Trigonal Zn5HgTe6 from first principles

This crystal was built from ZnTe (Cmcm) by relaxing it anew from the wurtzite structure, then replacing 16.7% of the Zn by Hg in an ordered pattern.

Method
r2SCAN: meta-GGA DFT (VASP), gave the structure
HSE06: hybrid DFT (VASP), at the r2SCAN geometry
PBEsol: plane-wave DFT (VASP), relaxed for itself

Computing times, on virtual CPUs of a shared Intel Xeon server
Method | k-points | One run
r2SCAN (VASP) | 4×4×4 | 4.5 min on 8 CPUs
PBEsol (VASP) | 4×4×4 | 3 min on 2 CPUs
HSE06 (VASP) | 2×2×2 | 2.8 min on 12 CPUs
One run is the wall time to compute the 12-atom cell from scratch, at fixed geometry with those k-points, plus any analysis of its bands, orbitals and charges, which differs between methods. Semilocal runs correct the energies, forces and stresses of HSE06 (VASP) for a coarse k-mesh, and a single run's time leaves them out.

Spin-orbit coupling is left out of the properties listed below, though the crystal holds Hg and Te. The HSE06 k-mesh is coarse, which can put its gap about 0.1 eV off.

Structure
Trigonal, P31m (No. 157), with a = 7.556 Å, c = 7.184 Å
Hg 1a (0, 0, 0.004)
Zn 2b (1/3, 2/3, 0.002), 3c (0, 0.3384, 0.500)
Te 1a (0, 0, 0.398), 2b (1/3, 2/3, 0.371), 3c (0, 0.3516, 0.869)

Zn has 4 Te at 2.63 to 2.67 Å; Hg has 4 Te at 2.83 Å.

Properties
Band gap (eV): r2SCAN gives 1.33, HSE06 gives 1.77, PBEsol gives 0.84
Formation energy (eV/atom): r2SCAN gives −0.496, PBEsol gives −0.348
Volume per atom (Å³): r2SCAN gives 29.60, PBEsol gives 28.94
Harmonic-mean electron mass (m_e): r2SCAN gives 0.100, PBEsol gives 0.068
Harmonic-mean hole mass (m_e): r2SCAN gives 0.24, PBEsol gives 0.17

In r2SCAN the gap is direct in this ordered cell; the valence edge is mainly Te p; the conduction edge is mainly Te s and Zn s.

Stability
At 0 K, the machine-learned potential MACE-MPA-0+D3(BJ) finds no imaginary vibration at the zone centre. Its r2SCAN energy of mixing from ZnTe and HgTe in the P63mc structure is +4 meV/atom.